Monoclinic AlGaNP from first principles

This crystal was derived from In2NP (P3m1; itself made from InN by substitution) by replacing In by Al, then making a 2 + 2 superlattice of Al and Ga (11-20) planes (on the ordered crystal's own axes).

PBE: plane-wave DFT (VASP), gave the structure
PET-MAD-S 1.6: machine-learned potential, relaxed for itself

Computing times, on virtual CPUs of a shared server
Method | k-points | One run
PBE (VASP) | 6×5×5 | 4.9 min on 2 CPUs
PET-MAD-S 1.6 | n/a | under 1 s on 1 CPU
One run is the wall time to compute the 16-atom cell from scratch, at fixed geometry with those k-points, plus any analysis of its bands, orbitals and charges, which differs between methods.

The density of states is a broadened average over interpolated bands, and can be 20% or more from the value at the Fermi level itself. The formation energy's elemental references include orthorhombic P.

The crystal is monoclinic (Pc). Its primitive cell in POSCAR format:
AlGaNP
1.0
5.8563 0.0016 0
0.0017 6.0863 0
0 0 7.0501
N P Ga Al
4 4 4 4
Direct
0.6211 0.3412 0.992
0.6259 0.3237 0.5115
0.6211 0.8412 0.258
0.6259 0.8237 0.7385
0.1213 0.9965 0.9957
0.1341 0.0029 0.5041
0.1213 0.4965 0.2543
0.1341 0.5029 0.7459
0.5263 0.0036 0.0007
0.5263 0.5036 0.2493
0.9614 0.3367 0.9961
0.9614 0.8367 0.2539
0.5409 0.9985 0.5028
0.5409 0.4985 0.7472
0.9491 0.3303 0.5048
0.9491 0.8303 0.7452

Formation energy (eV/atom): PBE gives −0.434, PET-MAD-S 1.6 gives −0.563
Volume per atom (Å³): PBE gives 15.71, PET-MAD-S 1.6 gives 15.23
Bulk modulus (GPa): PET-MAD-S 1.6 gives 114
Density of states within 0.4 eV of E_F (states/eV per atom): PBE gives 0.07

It has no band gap in PBE.

At 0 K, PET-MAD-S 1.6 finds no imaginary vibration at the zone centre.